Relaxed structures: K2MnCl4Br2

In K2MnCl4Br2, one Mn atom in 4 was replaced by In or Re. All runs used one cell of 36 atoms, in which the atoms and the lattice relaxed.

K2MnCl4Br2 (I4/mmm), spin-polarized, relaxed in r2SCAN:
{"group": "I4/mmm", "cell": {"a": 6.991, "c": 9.973}, "sites": [["Br", "4e", 0, 0, 0.2466], ["Cl", "8h", 0.23, 0.23, 0], ["K", "4d", 0, 0.5, 0.25], ["Mn", "2a", 0, 0, 0]]}

K2MnCl4Br2 (I4/mmm), spin-polarized, relaxed in r2SCAN+rVV10:
{"group": "I4/mmm", "cell": {"a": 6.887, "c": 9.839}, "sites": [["Br", "4e", 0, 0, 0.249], ["Cl", "8h", 0.2331, 0.2331, 0], ["K", "4d", 0, 0.5, 0.25], ["Mn", "2a", 0, 0, 0]]}

In substituting for Mn in K2MnCl4Br2 (I4/mmm), 1 in 4, spin-polarized, relaxed in r2SCAN:
{"group": "I4/mmm", "cell": {"a": 10.046, "c": 19.684}, "sites": [["Br", "4e", 0, 0, 0.1355], ["Br", "4e", 0, 0, 0.3752], ["Br", "8g", 0, 0.5, 0.126], ["Cl", "8i", 0, 0.2502, 0], ["Cl", "8j", 0, 0.2263, 0.5], ["Cl", "16n", 0, 0.2736, 0.2504], ["In", "2a", 0, 0, 0], ["K", "16m", 0.2469, 0.2469, 0.1218], ["Mn", "2b", 0, 0, 0.5], ["Mn", "4d", 0, 0.5, 0.25]]}

In substituting for Mn in K2MnCl4Br2 (I4/mmm), 1 in 4, spin-polarized, relaxed in PBEsol:
{"group": "I4/mmm", "cell": {"a": 9.956, "c": 19.333}, "sites": [["Br", "4e", 0, 0, 0.1374], ["Br", "4e", 0, 0, 0.3744], ["Br", "8g", 0, 0.5, 0.1252], ["Cl", "8i", 0, 0.2518, 0], ["Cl", "8j", 0, 0.2261, 0.5], ["Cl", "16n", 0, 0.2737, 0.2506], ["In", "2a", 0, 0, 0], ["K", "16m", 0.2465, 0.2465, 0.1219], ["Mn", "2b", 0, 0, 0.5], ["Mn", "4d", 0, 0.5, 0.25]]}

In substituting for Mn in K2MnCl4Br2 (I4/mmm), 1 in 4, spin-polarized, relaxed in r2SCAN+rVV10:
{"group": "I4/mmm", "cell": {"a": 9.895, "c": 19.449}, "sites": [["Br", "4e", 0, 0, 0.1365], ["Br", "4e", 0, 0, 0.374], ["Br", "8g", 0, 0.5, 0.125], ["Cl", "8i", 0, 0.2532, 0], ["Cl", "8j", 0, 0.2293, 0.5], ["Cl", "16n", 0, 0.2705, 0.2505], ["In", "2a", 0, 0, 0], ["K", "16m", 0.2477, 0.2477, 0.1224], ["Mn", "2b", 0, 0, 0.5], ["Mn", "4d", 0, 0.5, 0.25]]}

Re substituting for Mn in K2MnCl4Br2 (I4/mmm), 1 in 4, spin-polarized, relaxed in r2SCAN:
{"group": "I4/mmm", "cell": {"a": 9.916, "c": 20.081}, "sites": [["Br", "4e", 0, 0, 0.1256], ["Br", "4e", 0, 0, 0.3773], ["Br", "8g", 0, 0.5, 0.1277], ["Cl", "8i", 0, 0.238, 0], ["Cl", "8j", 0, 0.2292, 0.5], ["Cl", "16n", 0, 0.2705, 0.2502], ["K", "16m", 0.2485, 0.2485, 0.3741], ["Mn", "2b", 0, 0, 0.5], ["Mn", "4d", 0, 0.5, 0.25], ["Re", "2a", 0, 0, 0]]}

Re substituting for Mn in K2MnCl4Br2 (I4/mmm), 1 in 4, spin-polarized, relaxed in PBEsol:
{"group": "I4/mmm", "cell": {"a": 9.816, "c": 19.786}, "sites": [["Br", "4e", 0, 0, 0.1265], ["Br", "4e", 0, 0, 0.3767], ["Br", "8g", 0, 0.5, 0.1271], ["Cl", "8i", 0, 0.2387, 0], ["Cl", "8j", 0, 0.2293, 0.5], ["Cl", "16n", 0, 0.2704, 0.2502], ["K", "16m", 0.2484, 0.2484, 0.374], ["Mn", "2b", 0, 0, 0.5], ["Mn", "4d", 0, 0.5, 0.25], ["Re", "2a", 0, 0, 0]]}

Re substituting for Mn in K2MnCl4Br2 (I4/mmm), 1 in 4, spin-polarized, relaxed in r2SCAN+rVV10:
{"group": "I4/mmm", "cell": {"a": 9.768, "c": 19.813}, "sites": [["Br", "4e", 0, 0, 0.1269], ["Br", "4e", 0, 0, 0.3761], ["Br", "8g", 0, 0.5, 0.1265], ["Cl", "8i", 0, 0.2412, 0], ["Cl", "8j", 0, 0.2323, 0.5], ["Cl", "16n", 0, 0.2674, 0.2502], ["K", "16m", 0.2487, 0.2487, 0.3741], ["Mn", "2b", 0, 0, 0.5], ["Mn", "4d", 0, 0.5, 0.25], ["Re", "2a", 0, 0, 0]]}
